Relaxed structures: Ni

Superlattices of Ni and Pd were built with (001) interfaces. Each has n planes of Ni and then n of Pd, and n was varied. Each stands free: its atoms and lattice relaxed, so the two kinds of layer share one in-plane lattice. The two pure crystals are given unstrained, in the same structure.

NiPd (P4/mmm), 1 + 1 superlattice, spin-polarized, relaxed in RPBE (GPAW):
{"group": "P4/mmm", "cell": {"a": 2.735, "c": 3.639}, "sites": [["Ni", "1d", 0.5, 0.5, 0.5], ["Pd", "1a", 0, 0, 0]]}

NiPd (P4/nmm), 2 + 2 superlattice, spin-polarized, relaxed in PBEsol (VASP):
{"group": "P4/nmm", "origin": 2, "cell": {"a": 2.659, "c": 7.107}, "sites": [["Ni", "2c", 0.25, 0.25, 0.6051], ["Pd", "2c", 0.25, 0.25, 0.1443]]}

NiPd (P4/mmm), 3 + 3 superlattice, spin-polarized, relaxed in PBEsol (VASP):
{"group": "P4/mmm", "cell": {"a": 2.649, "c": 10.721}, "sites": [["Ni", "1b", 0, 0, 0.5], ["Ni", "2h", 0.5, 0.5, 0.3574], ["Pd", "1c", 0.5, 0.5, 0], ["Pd", "2g", 0, 0, 0.191]]}

Pd (Fm-3m), relaxed in RPBE (GPAW):
{"group": "Fm-3m", "cell": {"a": 3.979}, "sites": [["Pd", "4a", 0, 0, 0]]}
